LiInF2 (R-3m)

LiInF2 was built from LiAgF2 (C2/m) by replacing Ag by In.

Method
PBE: plane-wave DFT (VASP), gave the structure
PET-MAD-S 1.6: machine-learned potential, relaxed for itself
r2SCAN: meta-GGA DFT (our DFT code), relaxed for itself

Computing times, on virtual CPUs of a shared Intel Xeon (Granite Rapids) server
Method | k-points | One run
PBE (VASP) | 13×13×13 | not given
r2SCAN (our DFT code) | 13×13×13 | 42 s on 1 CPU
HSE06 (our DFT code) | 7×7×7 | 1.9 min on 1 CPU
PET-MAD-S 1.6 | n/a | under 1 s on 1 CPU
One run is the wall time to compute the 4-atom cell from scratch, at fixed geometry with those k-points, plus any analysis of its bands, orbitals and charges, which differs between methods.

Structure
The crystal is trigonal (R-3m). Its primitive cell in POSCAR format:
LiInF2
1.0
2.6381 1.5231 0
0 3.0462 0
0.8794 1.5231 6.5799
Li F In
1 2 1
Direct
0.5 0.5 0.5
0.8883 0.8883 0.335
0.1117 0.1117 0.665
0 0 0

Li has 6 F at 2.07 Å.

Properties
Property | PBE | PET-MAD-S 1.6 | r2SCAN
Formation energy (eV/atom) | −2.241 | −2.437 | −2.453
Volume per atom (Å³) | 13.22 | 12.64 | 12.55
Bulk modulus (GPa) | n/a | 66 | n/a
Highest TO phonon at Γ (cm⁻¹) | n/a | 459 | n/a

It has no band gap in PBE.

Stability
At 0 K, PBE in our DFT code finds no imaginary vibration at the zone centre.